Relaxed structures: TiAl2

One point defect at a time was put into TiAl2: Al vacancy; Ti-on-Al antisite; Ti vacancy. The perfect cell has 27 atoms. Its lattice was held, and the atoms relaxed.

TiAl2 (I4/mmm), relaxed in r2SCAN (VASP):
{"group": "I4/mmm", "cell": {"a": 2.888, "c": 11.484}, "sites": [["Al", "4e", 0, 0, 0.3344], ["Ti", "2a", 0, 0, 0]]}

A neutral Al vacancy in TiAl2 (I4/mmm), 27-atom cell, relaxed in r2SCAN (VASP):
{"group": "I4mm", "cell": {"a": 8.663, "c": 11.484}, "sites": [["Al", "2a", 0, 0, 0.672], ["Al", "8c", 0.1634, 0.1634, 0.1633], ["Al", "8c", 0.1669, 0.1669, 0.5006], ["Al", "8d", 0, 0.3328, 0.6699], ["Al", "8d", 0, 0.3365, 0.9995], ["Ti", "2a", 0, 0, 0.335], ["Ti", "8c", 0.1686, 0.1686, 0.833], ["Ti", "8d", 0, 0.3317, 0.3327]]}

A neutral Al vacancy in TiAl2 (I4/mmm), 27-atom cell, relaxed in PBEsol (VASP):
{"group": "I4mm", "cell": {"a": 8.591, "c": 11.61}, "sites": [["Al", "2a", 0, 0, 0.6736], ["Al", "8c", 0.1641, 0.1641, 0.1653], ["Al", "8c", 0.1669, 0.1669, 0.4984], ["Al", "8d", 0, 0.3326, 0.6712], ["Al", "8d", 0, 0.3353, 0.9983], ["Ti", "2a", 0, 0, 0.3331], ["Ti", "8c", 0.1685, 0.1685, 0.8332], ["Ti", "8d", 0, 0.332, 0.3326]]}

A neutral Ti-on-Al antisite in TiAl2 (I4/mmm), 27-atom cell, relaxed in r2SCAN (VASP):
{"group": "I4mm", "cell": {"a": 8.663, "c": 11.484}, "sites": [["Al", "2a", 0, 0, 0.6715], ["Al", "8c", 0.1649, 0.1649, 0.4989], ["Al", "8c", 0.1673, 0.1673, 0.1652], ["Al", "8d", 0, 0.3294, 0.9982], ["Al", "8d", 0, 0.3331, 0.6663], ["Ti", "2a", 0, 0, 0.0046], ["Ti", "2a", 0, 0, 0.33], ["Ti", "8c", 0.1687, 0.1687, 0.8342], ["Ti", "8d", 0, 0.3334, 0.3356]]}

A neutral Ti-on-Al antisite in TiAl2 (I4/mmm), 27-atom cell, relaxed in PBEsol (VASP):
{"group": "I4mm", "cell": {"a": 8.591, "c": 11.61}, "sites": [["Al", "2a", 0, 0, 0.6722], ["Al", "8c", 0.165, 0.165, 0.4972], ["Al", "8c", 0.1669, 0.1669, 0.1666], ["Al", "8d", 0, 0.329, 0.9969], ["Al", "8d", 0, 0.3328, 0.668], ["Ti", "2a", 0, 0, 0.0043], ["Ti", "2a", 0, 0, 0.3286], ["Ti", "8c", 0.1678, 0.1678, 0.8345], ["Ti", "8d", 0, 0.3336, 0.3355]]}

A neutral Ti vacancy in TiAl2 (I4/mmm), 27-atom cell, relaxed in r2SCAN (VASP):
{"group": "I4/mmm", "cell": {"a": 8.663, "c": 11.484}, "sites": [["Al", "4e", 0, 0, 0.3347], ["Al", "16m", 0.1653, 0.1653, 0.1651], ["Al", "16n", 0, 0.3322, 0.3347], ["Ti", "8h", 0.1679, 0.1679, 0.5], ["Ti", "8i", 0, 0.3329, 0]]}

A neutral Ti vacancy in TiAl2 (I4/mmm), 27-atom cell, relaxed in PBEsol (VASP):
{"group": "I4/mmm", "cell": {"a": 8.591, "c": 11.61}, "sites": [["Al", "4e", 0, 0, 0.3354], ["Al", "16m", 0.165, 0.165, 0.1629], ["Al", "16n", 0, 0.3325, 0.3364], ["Ti", "8h", 0.1676, 0.1676, 0.5], ["Ti", "8i", 0, 0.3328, 0]]}
